Computed properties of TaNbV3Mn (R3m)

The starting structure is that of Ta2V3Mn (R-3m), with half of the Ta replaced by Nb in one ordered arrangement.

How was it computed?
VASP relaxed the cell in PBE, with PBE PAW potentials (V_sv, Mn_pv, Nb_sv, Ta_pv), a 500 eV cutoff, Gaussian smearing of 0.1 eV. That geometry also served for r2SCAN (GPAW). A copy was also relaxed with the machine-learned potential MACE-MPA-0.

Computing times, on virtual CPUs of a shared server
Method | k-points | One run
PBE (VASP) | 10×10×10 | not given
r2SCAN (GPAW) | 10×10×10 | 5.7 min on 8 CPUs
MACE-MPA-0 | n/a | under 1 s on 1 CPU
One run is the wall time to compute the 6-atom cell from scratch, at fixed geometry with those k-points, plus any analysis of its bands, orbitals and charges, which differs between methods.

The density of states is a broadened average over interpolated bands, and can be 20% or more from the value at the Fermi level itself. The properties listed below are for a state with no moment on Mn. The formation energy's elemental references include antiferromagnetic fcc Mn.

Where are the atoms?
Trigonal, R3m (No. 160, hexagonal axes), with a = 5.043 Å, c = 11.998 Å
V 9b (0.3333, 0.1666, 0.1667)
Mn 3a (0, 0, 0.9999)
Nb 3a (0, 0, 0.3745)
Ta 3a (0, 0, 0.6255)

What does the calculation predict?
Method | Formation energy (eV/atom) | Volume per atom (Å³) | Bulk modulus (GPa) | Density of states at E_F (states/eV per atom)
PBE | −0.204 | 14.68 | n/a | 0.50
MACE-MPA-0 | −0.194 | 14.76 | 217 | n/a
r2SCAN | n/a | n/a | n/a | 0.42

It has no band gap in PBE.

What is known of its stability?
At 0 K, MACE-MPA-0 finds no imaginary vibration in a supercell of 48 atoms.